Co3RuNi2Ga6 (I4mm)

This crystal was derived from Co2NiGa3 (P4/mmm) by replacing 25% of the Co by Ru in an ordered pattern.

Method
The geometry is from PBEsol (VASP, 450 eV cutoff) under symmetry constraints. Single-point runs followed with r2SCAN (VASP). Values from the machine-learned potential PET-OMat-S follow a separate relaxation.

Computing times, on virtual CPUs of a shared AMD EPYC server
Method | k-points | One run
PBEsol (VASP) | 8×8×8 | 4.4 min on 8 CPUs
r2SCAN (VASP) | 8×8×8 | 13 min on 12 CPUs
TM (VASP) | 8×8×8 | 7.8 min on 12 CPUs
PET-OMat-S | n/a | under 1 s on 1 CPU
One run is the wall time to compute the 12-atom cell from scratch, at fixed geometry with those k-points, plus any analysis of its bands, orbitals and charges, which differs between methods.

The density of states is a broadened average over interpolated bands, and can be 20% or more from the value at the Fermi level itself. Bulk Co3RuNi2Ga6 was computed with parallel spins. At its relaxed geometry under PBEsol, one antiparallel start ends within 15 meV per magnetic atom, so the true order is left open.

Structure
data_Co3RuNi2Ga6
_symmetry_space_group_name_H-M 'I4mm'
_symmetry_Int_Tables_number 107
_cell_length_a 4.115
_cell_length_b 4.115
_cell_length_c 16.94
_cell_angle_alpha 90
_cell_angle_beta 90
_cell_angle_gamma 90
loop_
_atom_site_label
_atom_site_fract_x
_atom_site_fract_y
_atom_site_fract_z
Ru1 0 0 0.1662
Co1 0 0 0.6665
Co2 0 0 0.3355
Co3 0 0 0.8362
Ni1 0 0 0.9981
Ni2 0 0 0.4977
Ga1 0 0.5 0.2533
Ga2 0 0.5 0.081
Ga3 0 0.5 0.4157

Properties
Property | Method and value
Formation energy (eV/atom) | PBEsol gives −0.361, PET-OMat-S gives −0.296
Spin moment per atom (μB) | PBEsol gives 0.04, r2SCAN gives 0.07
Volume per atom (Å³) | PBEsol gives 11.95, PET-OMat-S gives 12.47
Bulk modulus (GPa) | PET-OMat-S gives 166
Density of states within 0.4 eV of E_F (states/eV per atom) | PBEsol gives 0.48, r2SCAN gives 0.37

It has no band gap in PBEsol.

Stability
At 0 K, PET-OMat-S finds no imaginary vibration in a supercell of 48 atoms.